Relaxed structures: Fe2CoNi

In Fe2CoNi, every Ni atom was replaced by Mn, Pd or Pt. Each began in the structure of Fe2CoNi, and the atoms and the lattice relaxed within its symmetry.

Fe2CoMn (P2/m), spin-polarized, relaxed in PBEsol (VASP):
{"group": "P2/m", "cell": {"a": 2.408, "b": 3.937, "c": 4.622, "beta": 100.04}, "sites": [["Co", "1g", 0.5, 0, 0.5], ["Fe", "2n", 0.2513, 0.5, 0.7512], ["Mn", "1a", 0, 0, 0]]}

Fe2CoPd (Pmmm), spin-polarized, unstable to distortion according to a learned potential, relaxed in PBEsol (VASP):
{"group": "Pmmm", "cell": {"a": 2.666, "b": 3.395, "c": 5.334}, "sites": [["Co", "1c", 0, 0, 0.5], ["Fe", "2t", 0.5, 0.5, 0.2719], ["Pd", "1a", 0, 0, 0]]}

Fe2CoPt (P2/m), held on the lattice of Fe2CoNi, spin-polarized, relaxed in PBEsol (VASP):
{"group": "P2/m", "cell": {"a": 2.411, "b": 3.932, "c": 4.658, "beta": 99.79}, "sites": [["Co", "1g", 0.5, 0, 0.5], ["Fe", "2n", 0.2971, 0.5, 0.737], ["Pt", "1a", 0, 0, 0]]}
